Relaxed structures: InGa2Al3Sb6

In InGa2Al3Sb6, one Ga atom in 6 (site 2 of 2) was replaced by Si, Ge or Hg. All runs used one cell of 36 atoms, in which the atoms and the lattice relaxed.

InGa2Al3Sb6 (Cm), relaxed in r2SCAN+rVV10:
{"group": "Cm", "cell": {"a": 14.509, "b": 4.383, "c": 12.409, "beta": 115.15}, "sites": [["Al", "2a", 0.0007, 0, 0.9959], ["Al", "2a", 0.1664, 0.5, 0.3374], ["Al", "2a", 0.3346, 0, 0.6667], ["Ga", "2a", 0.0017, 0, 0.5053], ["Ga", "2a", 0.1652, 0.5, 0.8278], ["In", "2a", 0.3326, 0, 0.1674], ["Sb", "2a", 0.0023, 0.5, 0.8731], ["Sb", "2a", 0.005, 0.5, 0.3865], ["Sb", "2a", 0.1576, 0, 0.2106], ["Sb", "2a", 0.1676, 0, 0.708], ["Sb", "2a", 0.3317, 0.5, 0.0287], ["Sb", "2a", 0.3346, 0.5, 0.5427]]}

Si substituting for Ga (site 2 of 2) in InGa2Al3Sb6 (Cm), 1 in 6, relaxed in r2SCAN:
36
Lattice="-7.3062 -6.6058 0.0045 7.3062 -6.6058 -0.0045 -5.3169 0 11.2859" pbc="T T T"
Sb -2.581 -8.792 0.322
Sb 4.68 -6.606 0.298
Sb -2.581 -4.42 0.322
In -3.339 -10.983 1.887
In -3.358 -6.606 1.887
In -3.339 -2.229 1.887
Sb 1.184 -8.808 2.386
Sb -6.152 -6.606 2.373
Sb 1.184 -4.403 2.386
Al 0.616 -11.01 3.805
Al 0.621 -6.606 3.81
Al 0.616 -2.202 3.805
Sb -1.989 -6.606 4.349
Sb -1.983 -11.007 4.367
Sb -1.983 -2.204 4.367
Ga -2.685 -8.795 5.694
Ga -9.954 -6.606 5.71
Ga -2.685 -4.417 5.694
Sb -5.327 -8.819 6.131
Sb 2.009 -6.606 6.116
Sb -5.327 -4.393 6.131
Al -5.958 -11.03 7.533
Al -5.957 -6.606 7.512
Al -5.958 -2.182 7.533
Sb -1.315 -8.792 7.995
Sb -8.599 -6.606 7.996
Sb -1.315 -4.419 7.995
Si -1.963 -6.606 9.335
Ga -9.284 -8.801 9.362
Ga -9.284 -4.41 9.362
Sb -4.57 -6.606 9.848
Sb -4.604 -11.01 9.853
Sb -4.604 -2.202 9.853
Al 2.012 -6.606 11.215
Al -5.266 -8.819 11.251
Al -5.266 -4.393 11.251

Si substituting for Ga (site 2 of 2) in InGa2Al3Sb6 (Cm), 1 in 6, relaxed in PBEsol:
36
Lattice="-7.2788 -6.5805 0.0031 7.2788 -6.5805 -0.0031 -5.2948 0 11.241" pbc="T T T"
Sb -2.571 -8.755 0.321
Sb 4.662 -6.58 0.301
Sb -2.571 -4.405 0.321
In -3.324 -10.939 1.879
In -3.35 -6.58 1.879
In -3.324 -2.222 1.879
Sb 1.184 -8.774 2.377
Sb -6.131 -6.58 2.362
Sb 1.184 -4.387 2.377
Al 0.615 -10.967 3.791
Al 0.62 -6.58 3.796
Al 0.615 -2.194 3.791
Sb -1.976 -10.964 4.349
Sb -1.985 -6.58 4.329
Sb -1.976 -2.197 4.349
Ga -2.678 -8.76 5.67
Ga -9.913 -6.58 5.683
Ga -2.678 -4.401 5.67
Sb -5.308 -8.786 6.107
Sb 2.007 -6.58 6.092
Sb -5.308 -4.375 6.107
Al 1.342 -8.751 7.5
Al -5.934 -6.58 7.483
Al 1.342 -4.41 7.5
Sb -1.311 -8.757 7.962
Sb -8.566 -6.58 7.964
Sb -1.311 -4.404 7.962
Ga -9.248 -8.769 9.324
Si -1.954 -6.58 9.299
Ga -9.248 -4.392 9.324
Sb -4.583 -10.967 9.813
Sb -4.546 -6.58 9.807
Sb -4.583 -2.194 9.813
Al -5.24 -8.784 11.207
Al 2.007 -6.58 11.17
Al -5.24 -4.377 11.207

Si substituting for Ga (site 2 of 2) in InGa2Al3Sb6 (Cm), 1 in 6, relaxed in r2SCAN+rVV10:
36
Lattice="-7.265 -6.5922 0.0025 7.265 -6.5922 -0.0025 -5.2838 0 11.231" pbc="T T T"
Sb -2.57 -8.773 0.32
Sb 4.647 -6.592 0.302
Sb -2.57 -4.412 0.32
In -3.318 -10.96 1.877
In -3.338 -6.592 1.878
In -3.318 -2.224 1.877
Sb 1.177 -8.791 2.375
Sb -6.119 -6.592 2.36
Sb 1.177 -4.393 2.375
Al 0.616 -10.988 3.787
Al 0.622 -6.592 3.79
Al 0.616 -2.197 3.787
Sb -1.974 -10.985 4.35
Sb -1.978 -6.592 4.334
Sb -1.974 -2.199 4.35
Ga -2.664 -8.778 5.668
Ga -9.897 -6.592 5.681
Ga -2.664 -4.406 5.668
Sb -5.292 -8.8 6.1
Sb 1.999 -6.592 6.09
Sb -5.292 -4.384 6.1
Al -5.925 -11.004 7.494
Al -5.919 -6.592 7.474
Al -5.925 -2.18 7.494
Sb -1.31 -8.784 7.961
Sb -8.551 -6.592 7.957
Sb -1.31 -4.401 7.961
Ga -9.229 -8.778 9.31
Si -1.946 -6.592 9.283
Ga -9.229 -4.406 9.31
Sb -4.575 -10.988 9.805
Sb -4.539 -6.592 9.799
Sb -4.575 -2.196 9.805
Al -5.229 -8.8 11.192
Al 2.002 -6.592 11.161
Al -5.229 -4.385 11.192

Ge substituting for Ga (site 2 of 2) in InGa2Al3Sb6 (Cm), 1 in 6, relaxed in r2SCAN:
36
Lattice="-7.2979 -6.6361 0.0033 7.2979 -6.6361 -0.0033 -5.3089 0 11.2832" pbc="T T T"
Sb -2.599 -8.838 0.331
Sb -2.599 -4.434 0.331
Sb 4.694 -6.636 0.353
In -3.339 -11.039 1.89
In -3.337 -6.636 1.895
In -3.339 -2.233 1.89
Sb 1.178 -8.851 2.385
Sb -6.127 -6.636 2.377
Sb 1.178 -4.421 2.385
Al 0.625 -11.063 3.804
Al 0.631 -6.636 3.803
Al 0.625 -2.209 3.804
Sb -1.982 -11.062 4.364
Sb -1.972 -6.636 4.363
Sb -1.982 -2.21 4.364
Ga -2.659 -8.845 5.689
Ga -9.954 -6.636 5.704
Ga -2.659 -4.427 5.689
Sb -5.298 -8.849 6.123
Sb 1.998 -6.636 6.12
Sb -5.298 -4.423 6.123
Al -5.942 -11.062 7.518
Al -5.957 -6.636 7.505
Al -5.942 -2.21 7.518
Sb -1.299 -8.905 7.974
Sb -8.604 -6.636 7.988
Sb -1.299 -4.367 7.974
Ge -1.964 -6.636 9.317
Ga -9.276 -8.822 9.353
Ga -9.276 -4.45 9.353
Sb -4.601 -11.061 9.85
Sb -4.634 -6.636 9.861
Sb -4.601 -2.211 9.85
Al -5.274 -8.863 11.247
Al -12.574 -6.636 11.228
Al -5.274 -4.409 11.247

Ge substituting for Ga (site 2 of 2) in InGa2Al3Sb6 (Cm), 1 in 6, relaxed in PBEsol:
36
Lattice="-7.2661 -6.6157 0.0014 7.2661 -6.6157 -0.0014 -5.283 0 11.2382" pbc="T T T"
Sb -2.588 -8.809 0.331
Sb -2.588 -4.423 0.331
Sb 4.671 -6.616 0.359
In -3.322 -11.002 1.883
In -3.323 -6.616 1.889
In -3.322 -2.229 1.883
Sb 1.176 -8.825 2.376
Sb -6.101 -6.616 2.365
Sb 1.176 -4.406 2.376
Al 0.624 -11.03 3.79
Al 0.632 -6.616 3.786
Al 0.624 -2.202 3.79
Sb -1.974 -11.028 4.349
Sb -1.963 -6.616 4.344
Sb -1.974 -2.203 4.349
Ga -2.647 -8.816 5.664
Ga -9.908 -6.616 5.678
Ga -2.647 -4.415 5.664
Sb -5.274 -8.822 6.099
Sb 1.992 -6.616 6.096
Sb -5.274 -4.409 6.099
Al -5.917 -11.03 7.486
Al -5.931 -6.616 7.474
Al -5.917 -2.202 7.486
Sb -1.297 -8.876 7.945
Sb -1.297 -4.355 7.945
Sb -8.567 -6.616 7.956
Ga -9.233 -8.794 9.316
Ge -1.949 -6.616 9.281
Ga -9.233 -4.437 9.316
Sb -4.579 -11.028 9.809
Sb -4.605 -6.616 9.819
Sb -4.579 -2.204 9.809
Al -5.245 -8.836 11.2
Al -12.517 -6.616 11.18
Al -5.245 -4.396 11.2

Ge substituting for Ga (site 2 of 2) in InGa2Al3Sb6 (Cm), 1 in 6, relaxed in r2SCAN+rVV10:
36
Lattice="-7.2662 -6.611 0.0023 7.2662 -6.611 -0.0023 -5.2843 0 11.2357" pbc="T T T"
Sb -2.587 -8.804 0.329
Sb -2.587 -4.418 0.329
Sb 4.671 -6.611 0.351
In -3.325 -10.997 1.882
In -3.323 -6.611 1.889
In -3.325 -2.225 1.882
Sb 1.172 -8.818 2.375
Sb -6.102 -6.611 2.366
Sb 1.172 -4.404 2.375
Al 0.623 -11.022 3.789
Al 0.63 -6.611 3.787
Al 0.623 -2.2 3.789
Sb -1.976 -11.021 4.347
Sb -1.964 -6.611 4.347
Sb -1.976 -2.201 4.347
Ga -2.647 -8.812 5.665
Ga -9.911 -6.611 5.68
Ga -2.647 -4.41 5.665
Sb -5.272 -8.816 6.097
Sb 1.991 -6.611 6.096
Sb -5.272 -4.406 6.097
Al -5.916 -11.02 7.486
Al -5.929 -6.611 7.473
Al -5.916 -2.202 7.486
Sb -1.294 -8.875 7.942
Sb -1.294 -4.347 7.942
Sb -8.565 -6.611 7.954
Ga -9.234 -8.787 9.313
Ge -1.953 -6.611 9.274
Ga -9.234 -4.435 9.313
Sb -4.578 -11.02 9.808
Sb -4.609 -6.611 9.818
Sb -4.578 -2.202 9.808
Al -5.246 -8.829 11.198
Al -12.518 -6.611 11.179
Al -5.246 -4.393 11.198

Hg substituting for Ga (site 2 of 2) in InGa2Al3Sb6 (Cm), 1 in 6, relaxed in r2SCAN:
36
Lattice="-7.3132 -6.6257 -0.0012 7.3132 -6.6257 0.0012 -5.3131 0 11.2769" pbc="T T T"
Sb -2.646 -8.856 0.333
Sb -2.646 -4.395 0.333
Sb 4.766 -6.626 0.386
In 3.962 -8.813 1.897
In -3.309 -6.626 1.894
In 3.962 -4.438 1.897
Sb 1.179 -8.831 2.372
Sb -6.081 -6.626 2.389
Sb 1.179 -4.421 2.372
Al -6.661 -8.833 3.806
Al 0.647 -6.626 3.805
Al -6.661 -4.418 3.806
Sb -1.973 -11.051 4.352
Sb -1.958 -6.626 4.369
Sb -1.973 -2.2 4.352
Ga -2.634 -8.842 5.694
Ga -9.991 -6.626 5.691
Ga -2.634 -4.409 5.694
Sb -5.27 -8.82 6.116
Sb 2.001 -6.626 6.125
Sb -5.27 -4.432 6.116
Al -5.946 -11.02 7.506
Al -5.99 -6.626 7.518
Al -5.946 -2.232 7.506
Sb -1.27 -8.911 7.951
Sb -8.647 -6.626 7.972
Sb -1.27 -4.34 7.951
Ga -1.984 -11.053 9.321
Hg -2.038 -6.626 9.317
Ga -1.984 -2.198 9.321
Sb -4.604 -11.038 9.847
Sb -4.604 -2.214 9.847
Sb -4.74 -6.626 9.873
Al -5.324 -8.841 11.233
Al -12.562 -6.626 11.249
Al -5.324 -4.41 11.233

Hg substituting for Ga (site 2 of 2) in InGa2Al3Sb6 (Cm), 1 in 6, relaxed in PBEsol:
36
Lattice="-7.2799 -6.6008 -0.0031 7.2799 -6.6008 0.0031 -5.2859 0 11.2282" pbc="T T T"
Sb -2.638 -8.825 0.333
Sb -2.638 -4.377 0.333
Sb 4.737 -6.601 0.379
In 3.945 -8.778 1.893
In -3.29 -6.601 1.885
In 3.945 -4.424 1.893
Sb 1.175 -8.798 2.361
Sb -6.05 -6.601 2.377
Sb 1.175 -4.404 2.361
Al -6.628 -8.8 3.789
Al 0.648 -6.601 3.788
Al -6.628 -4.401 3.789
Sb -1.964 -11.01 4.333
Sb -1.948 -6.601 4.35
Sb -1.964 -2.191 4.333
Ga -2.619 -8.809 5.668
Ga -9.946 -6.601 5.663
Ga -2.619 -4.393 5.668
Sb -5.242 -8.786 6.089
Sb 1.993 -6.601 6.101
Sb -5.242 -4.416 6.089
Al -5.919 -10.978 7.472
Al -5.963 -6.601 7.483
Al -5.919 -2.224 7.472
Sb -1.266 -8.87 7.922
Sb -8.608 -6.601 7.937
Sb -1.266 -4.331 7.922
Ga -1.973 -11.011 9.28
Hg -2.025 -6.601 9.279
Ga -1.973 -2.191 9.28
Sb -4.58 -10.997 9.804
Sb -4.709 -6.601 9.828
Sb -4.58 -2.205 9.804
Al -5.298 -8.809 11.184
Al -12.501 -6.601 11.199
Al -5.298 -4.393 11.184

Hg substituting for Ga (site 2 of 2) in InGa2Al3Sb6 (Cm), 1 in 6, relaxed in r2SCAN+rVV10:
36
Lattice="-7.2867 -6.5988 -0.001 7.2867 -6.5988 0.001 -5.2942 0 11.2251" pbc="T T T"
Sb -2.637 -8.821 0.331
Sb -2.637 -4.377 0.331
Sb 4.75 -6.599 0.38
In 3.944 -8.777 1.889
In -3.296 -6.599 1.887
In 3.944 -4.421 1.889
Sb 1.174 -8.794 2.361
Sb -6.058 -6.599 2.378
Sb 1.174 -4.403 2.361
Al -6.637 -8.797 3.789
Al 0.645 -6.599 3.788
Al -6.637 -4.4 3.789
Sb -1.967 -11.006 4.333
Sb -1.967 -2.191 4.333
Sb -1.95 -6.599 4.351
Ga -2.626 -8.805 5.668
Ga -2.626 -4.393 5.668
Ga -2.671 0 5.665
Sb -5.248 -8.783 6.088
Sb 1.995 -6.599 6.097
Sb -5.248 -4.414 6.088
Al -5.925 -10.976 7.472
Al -5.971 -6.599 7.482
Al -5.925 -2.222 7.472
Sb -1.265 -8.874 7.915
Sb -8.616 -6.599 7.935
Sb -1.265 -4.323 7.915
Ga -1.978 -11.009 9.277
Hg -2.034 -6.599 9.273
Ga -1.978 -2.189 9.277
Sb -4.585 -10.993 9.801
Sb -4.721 -6.599 9.827
Sb -4.585 -2.205 9.801
Al -5.306 -8.807 11.181
Al -12.514 -6.599 11.196
Al -5.306 -4.391 11.181
